Tetragonal K4I2BrCl from first principles

K4I2BrCl was built from CsCl (Pm-3m) by replacing 75% of the Cl by Br in an ordered pattern, then replacing Cs by K, then replacing 66.7% of the Br by I in an ordered pattern.

The geometry is from PBEsol (our DFT code, 420 eV cutoff) under symmetry constraints. Single-point runs followed with the hybrid PBE0 (VASP). Values from the machine-learned potential PET-OMat-S follow a separate relaxation.

Computing times, on virtual CPUs of a shared Intel Xeon (Granite Rapids) server
Method | k-points | One run
PBEsol (our DFT code) | 5×5×5 | 48 s on 1 CPU
PBE0 (VASP) | 3×3×3 | not given
PET-OMat-S | n/a | under 1 s on 1 CPU
One run is the wall time to compute the 8-atom cell from scratch, at fixed geometry with those k-points, plus any analysis of its bands, orbitals and charges, which differs between methods.

A machine-learned potential finds that this structure, once disturbed, distorts and gains at least 69 meV per atom. Spin-orbit coupling is left out of the properties listed below, though the crystal holds I. The formation energy's elemental references include the Br2 molecule and the I2 molecule.

The crystal is tetragonal, I4/mmm (No. 139), with a = 8.104 Å, c = 8.161 Å. Its sites are I 4c (0, 1/2, 0); Br 2a (0, 0, 0); Cl 2b (0, 0, 1/2); K 8f (1/4, 1/4, 1/4).

Band gap (eV): PBEsol gives 3.55, PBE0 gives 5.43
Formation energy (eV/atom): PBEsol gives −1.697, PET-OMat-S gives −1.690
Volume per atom (Å³): PBEsol gives 33.50, PET-OMat-S gives 36.28
Bulk modulus (GPa): PBEsol gives 17, PET-OMat-S gives 14
Harmonic-mean electron mass (m_e): PBEsol gives 0.321
Harmonic-mean hole mass (m_e): PBEsol gives 0.68
Mean electronic permittivity: PBEsol gives 3.10
Shear modulus (GPa): PBEsol gives 8, PET-OMat-S gives 6

In PBEsol the gap is direct in this ordered cell; the valence edge is mainly I p.

At 0 K, PBEsol finds it unstable, with imaginary vibration at the zone centre (down to 42i cm⁻¹).